Relaxed structures: Fe2SSe

The amount of Sb in strained Fe2SSe was varied, by putting it in place of one Se atom in cells of 32 and 16 atoms. In each cell the atoms and the lattice normal to the strained plane relaxed.

Fe2SSe (P4/nmm), under +1.5% of biaxial strain in the (001) plane, relaxed in rev-vdW-DF2 (VASP) (doubtful):
{"group": "P4/nmm", "origin": 2, "cell": {"a": 3.654, "c": 10.3}, "sites": [["Fe", "2a", 0.25, 0.75, 0], ["Fe", "2b", 0.25, 0.75, 0.5], ["S", "2c", 0.25, 0.25, 0.3849], ["Se", "2c", 0.25, 0.25, 0.8644]]}

Sb substituting for Se in Fe2SSe (P4/nmm), under +1.5% of biaxial strain in the (001) plane, 12.5% Sb, relaxed in rev-vdW-DF2 (VASP) (doubtful):
{"group": "I4mm", "cell": {"a": 7.309, "c": 20.882}, "sites": [["Fe", "8d", 0, 0.2485, 0.4984], ["Fe", "8d", 0, 0.2499, 0.7513], ["Fe", "8d", 0, 0.2501, 0.2514], ["Fe", "8d", 0, 0.2521, 0.9969], ["S", "2a", 0, 0, 0.308], ["S", "2a", 0, 0, 0.8082], ["S", "4b", 0, 0.5, 0.3081], ["S", "8c", 0.2497, 0.2497, 0.6945], ["Sb", "2a", 0, 0, 0.0788], ["Se", "2a", 0, 0, 0.5664], ["Se", "4b", 0, 0.5, 0.0649], ["Se", "8c", 0.2494, 0.2494, 0.4307]]}

Sb substituting for Se in Fe2SSe (P4/nmm), under +1.5% of biaxial strain in the (001) plane, 25% Sb, spin-polarized, relaxed in rev-vdW-DF2 (VASP) (doubtful):
{"group": "I4mm", "cell": {"a": 5.168, "c": 21.14}, "sites": [["Fe", "8c", 0.2497, 0.2497, 0.7458], ["Fe", "8c", 0.2499, 0.2499, 0.5023], ["S", "2a", 0, 0, 0.0582], ["S", "2a", 0, 0, 0.5582], ["S", "4b", 0, 0.5, 0.446], ["Sb", "2a", 0, 0, 0.8284], ["Se", "2a", 0, 0, 0.313], ["Se", "4b", 0, 0.5, 0.1789]]}
